Relaxed structures: PdNi6

Films of PdNi6 with (11-20) faces were cut to different thicknesses. Each has the bulk's composition, and bare surfaces. Indices refer to the conventional cell of the ordered crystal (R-3m). On the cubic axes of the simpler crystal in which Ni and Pd aren't told apart, (11-20) is of the type {110}. The in-plane lattice was held at the bulk's, and all atoms relaxed.

The (11-20) surface of PdNi6 (R-3m), 3.8 Å film, spin-polarized, relaxed in PBEsol:
21
Lattice="14.2311 0 0 -0.4463 4.3424 0 0 0 15.5204" pbc="T T F"
Pd 7.116 0 6.349
Ni 13.167 0.609 6.64
Ni 4.832 1.294 6.622
Ni 11.029 1.808 6.643
Ni 2.755 2.534 6.643
Ni 8.953 3.048 6.622
Ni 0.618 3.733 6.64
Ni 2.955 0.354 7.76
Ni 9.116 0.851 7.76
Ni 0.839 1.565 7.76
Pd 6.892 2.171 7.76
Ni 12.945 2.778 7.76
Ni 4.668 3.491 7.76
Ni 10.829 3.989 7.76
Ni 13.167 0.609 8.88
Ni 4.832 1.294 8.899
Ni 11.029 1.808 8.877
Ni 2.755 2.534 8.877
Ni 8.953 3.048 8.899
Ni 0.618 3.733 8.88
Pd 7.116 0 9.172

The (11-20) surface of PdNi6 (R-3m), 3.8 Å film, spin-polarized, relaxed in r2SCAN:
21
Lattice="14.3078 -0.0001 0 -0.4488 4.3661 0 0 0 15.5204" pbc="T T F"
Pd 7.154 0 6.34
Ni 13.245 0.617 6.639
Ni 4.845 1.297 6.622
Ni 11.088 1.813 6.64
Ni 2.771 2.553 6.64
Ni 9.014 3.069 6.622
Ni 0.614 3.749 6.639
Ni 2.953 0.356 7.76
Ni 9.183 0.848 7.76
Ni 0.855 1.576 7.76
Pd 6.93 2.183 7.76
Ni 13.004 2.79 7.76
Ni 4.676 3.518 7.76
Ni 10.906 4.01 7.76
Ni 13.245 0.617 8.881
Ni 4.845 1.297 8.899
Ni 11.088 1.813 8.881
Ni 2.771 2.553 8.881
Ni 9.014 3.069 8.899
Ni 0.614 3.749 8.881
Pd 7.154 0 9.18

The (11-20) surface of PdNi6 (R-3m), 5.0 Å film, spin-polarized, relaxed in PBEsol:
28
Lattice="14.2311 0 0 -0.4463 4.3424 0 0 0 16.7805" pbc="T T F"
Pd 7.116 0 6.277
Ni 13.162 0.61 6.693
Ni 4.825 1.281 6.67
Ni 11.045 1.834 6.681
Ni 2.739 2.509 6.681
Ni 8.96 3.061 6.67
Ni 0.622 3.732 6.693
Ni 2.968 0.337 7.744
Ni 9.138 0.869 7.706
Ni 0.838 1.559 7.729
Pd 6.892 2.171 7.687
Ni 12.947 2.783 7.729
Ni 4.647 3.474 7.706
Ni 10.817 4.006 7.744
Ni 11.04 1.835 9.036
Ni 2.745 2.508 9.036
Pd 7.116 0 9.093
Ni 13.17 0.612 9.051
Ni 4.87 1.302 9.075
Ni 8.915 3.04 9.075
Ni 0.615 3.73 9.051
Ni 2.962 0.338 10.099
Ni 9.183 0.89 10.11
Ni 0.845 1.561 10.087
Ni 12.939 2.781 10.087
Ni 4.602 3.452 10.11
Ni 10.822 4.005 10.099
Pd 6.892 2.171 10.503

The (11-20) surface of PdNi6 (R-3m), 5.0 Å film, spin-polarized, relaxed in r2SCAN:
28
Lattice="14.3078 -0.0001 0 -0.4488 4.3661 0 0 0 16.7805" pbc="T T F"
Pd 7.154 0 6.253
Ni 4.854 1.273 6.649
Ni 9.006 3.093 6.649
Ni 13.24 0.605 6.675
Ni 11.114 1.845 6.672
Ni 2.745 2.521 6.672
Ni 0.619 3.761 6.675
Ni 2.987 0.312 7.712
Ni 9.186 0.914 7.693
Ni 0.844 1.55 7.706
Pd 6.93 2.183 7.681
Ni 13.015 2.816 7.706
Ni 4.673 3.452 7.693
Ni 10.872 4.054 7.712
Pd 7.154 0 9.099
Ni 13.239 0.633 9.075
Ni 4.897 1.269 9.088
Ni 11.096 1.871 9.068
Ni 2.763 2.495 9.068
Ni 8.962 3.097 9.088
Ni 0.62 3.733 9.075
Ni 2.97 0.338 10.108
Ni 9.23 0.91 10.131
Ni 0.843 1.578 10.105
Ni 13.016 2.788 10.105
Ni 4.629 3.456 10.131
Ni 10.889 4.028 10.108
Pd 6.93 2.183 10.528

The (11-20) surface of PdNi6 (R-3m), 6.3 Å film, spin-polarized, relaxed in PBEsol:
35
Lattice="14.2311 0 0 -0.4463 4.3424 0 0 0 18.0407" pbc="T T F"
Pd 7.116 0 6.251
Ni 13.17 0.615 6.696
Ni 4.805 1.257 6.652
Ni 11.057 1.845 6.689
Ni 2.728 2.497 6.689
Ni 8.979 3.085 6.652
Ni 0.614 3.728 6.696
Pd 6.892 2.171 7.606
Ni 9.142 0.896 7.716
Ni 4.643 3.446 7.716
Ni 2.957 0.325 7.764
Ni 0.841 1.558 7.767
Ni 12.944 2.784 7.767
Ni 10.828 4.017 7.764
Pd 7.116 0 9.02
Ni 13.17 0.617 9.02
Ni 4.853 1.265 9.02
Ni 11.022 1.831 9.02
Ni 2.763 2.512 9.02
Ni 8.932 3.077 9.02
Ni 0.615 3.726 9.02
Ni 2.957 0.325 10.277
Ni 9.142 0.896 10.324
Ni 0.841 1.558 10.274
Ni 12.944 2.784 10.274
Ni 4.643 3.446 10.324
Ni 10.828 4.017 10.277
Pd 6.892 2.171 10.435
Ni 13.17 0.615 11.345
Ni 0.614 3.728 11.345
Ni 4.805 1.257 11.389
Ni 11.057 1.845 11.351
Ni 2.728 2.497 11.351
Ni 8.979 3.085 11.389
Pd 7.116 0 11.79

The (11-20) surface of PdNi6 (R-3m), 6.3 Å film, spin-polarized, relaxed in r2SCAN:
35
Lattice="14.3078 -0.0001 0 -0.4488 4.3661 0 0 0 18.0407" pbc="T T F"
Pd 7.154 0 6.23
Ni 4.824 1.263 6.634
Ni 9.035 3.102 6.634
Ni 13.242 0.621 6.678
Ni 11.119 1.862 6.665
Ni 2.74 2.504 6.665
Ni 0.617 3.745 6.678
Pd 6.93 2.183 7.596
Ni 9.202 0.915 7.721
Ni 4.657 3.451 7.721
Ni 2.965 0.303 7.753
Ni 0.841 1.552 7.764
Ni 13.018 2.814 7.764
Ni 10.894 4.063 7.753
Pd 7.154 0 9.02
Ni 13.24 0.64 9.02
Ni 4.863 1.244 9.02
Ni 11.072 1.864 9.02
Ni 2.787 2.502 9.02
Ni 8.996 3.122 9.02
Ni 0.619 3.726 9.02
Ni 2.965 0.303 10.288
Ni 9.202 0.915 10.32
Ni 0.841 1.552 10.277
Ni 13.018 2.814 10.277
Ni 4.657 3.451 10.32
Ni 10.894 4.063 10.288
Pd 6.93 2.183 10.445
Ni 13.242 0.621 11.363
Ni 4.824 1.263 11.407
Ni 11.119 1.862 11.376
Ni 2.74 2.504 11.376
Ni 9.035 3.102 11.407
Ni 0.617 3.745 11.363
Pd 7.154 0 11.811
